Magnetic moments of Co6CrO8 (P-1)

The starting structure is that of Ni6MnO8 (Fm-3m), with Mn replaced by Cr, and Ni replaced by Co.

Method
VASP relaxed the atoms and the lattice in PBE+U, with PBE PAW potentials (O, Cr_pv, Co), a 520 eV cutoff, Gaussian smearing of 0.05 eV, U = 3.7 eV on Cr d, U = 3.32 eV on Co d and 5×5×5 k-points along the computed cell's own vectors. r2SCAN was run once at that geometry, with no U, from the same starting spins. Its potential for Cr has the 3p shell in the core. The spins are collinear and spin–orbit coupling is left out, so no moment has an orbital part. An atom's moment is the part within a sphere round it, so the atoms' moments needn't add up to the cell's. In a test, such moments on V to Ni lay typically 0.2 to 0.4 μB from measured ordered moments. In a test, a search of spin orders like the one below ended with antiparallel spins for three in four known antiferromagnets, and with parallel ones for seven in eight ferromagnets.

Computing times, on virtual CPUs of a shared Intel Xeon server
Method | k-points | Work | Runs | Total CPU time
PBE+U (VASP) | 5×5×5 | 1 cell of 15 atoms, relaxed | 19 | 13 h
r2SCAN (VASP) | 5×5×5 | 1 cell of 15 atoms, fixed geometry | 1 | 2.6 h
A total includes any relaxation, mostly from another method's geometry, and further runs for band edges, spin states, other properties or references, whose cells and meshes can differ.

The relaxed crystal lies within 0.1 Å of the higher symmetry Fm-3m. In a test of crystals so near a higher symmetry, about one in twenty had stopped over 1 meV per atom short of its minimum. In a metal, r2SCAN tends to overstate moments. The PBE+U formation energy is against the pure elements, each relaxed by the same method but with no U on Cr or Co. It includes the fitted corrections of Wang et al. (2021) that the Materials Project uses: −0.687 eV for each O, −1.999 eV for each Cr and −1.638 eV for each Co. In a test on known compounds, such values lay typically 0.05 eV per atom from measured enthalpies, and over 0.18 in one case of ten. It doesn't show whether the crystal is stable against other compounds.

Structure
The crystal is triclinic, P-1 (No. 2), with a = 6.008 Å, b = 6.010 Å, c = 6.010 Å, α = 90.0°, β = 60.0°, γ = 60.0°. These and the sites are of the conventional cell, and the computed one has 15 atoms.

Element | Site | Position | Spin moment in PBE+U (μB) | Spin moment in r2SCAN (μB)
O | 2i | 0.4692, 0.2664, 0.2665 | 0.07 | 0.12
O | 2i | 0.0007, 0.2664, 0.7363 | 0.07 | 0.12
O | 2i | 0.0014, 0.2628, 0.2662 | 0.07 | 0.12
O | 2i | 0.5000, 3/4, 0.2491 | 0.14 | 0.26
Cr | 1g | 0, 1/2, 1/2 | 2.88 | 2.68
Co | 1b | 0, 0, 1/2 | 2.68 | 2.66
Co | 1d | 1/2, 0, 0 | 2.69 | 2.66
Co | 1h | 1/2, 1/2, 1/2 | 2.69 | 2.66
Co | 1f | 1/2, 0, 1/2 | 2.69 | 2.66
Co | 1e | 1/2, 1/2, 0 | 2.69 | 2.66
Co | 1c | 0, 1/2, 0 | 2.68 | 2.66

Results
Property | Method and value
Net spin moment of the 15-atom cell | PBE+U gives 20.00 μB, r2SCAN gives 20.16 μB
Formation energy | PBE+U gives −1.399 eV/atom
Volume | PBE+U gives 10.24 Å³ per atom

In PBE+U the state given has parallel spins, and no gap or one of under 0.1 eV. Its spins started with sizes of 4 μB on Cr and 4 μB on Co. The crystal was first relaxed from a start with parallel spins, and two other patterns of signs were then tried at that geometry. The first state was taken further. The nearest other had antiparallel spins that don't cancel, with a net moment of 2.97 μB for this cell, and lay 38 meV per atom of Co or Cr above it. An order that wasn't tried may lie lower. While the symmetry was kept, the lowest of these states had partly filled d levels and no gap. So it was relaxed again with no symmetry, which lets the d orbitals fill otherwise. That lowered it by 6 meV per atom, and gave the structure and values here. The orders weren't compared again. Any distortions of under 0.02 Å were then averaged out. The crystal started in the space group Fm-3m and ended in P-1. That change may belong to this one state at 0 K, and need not be seen in a sample.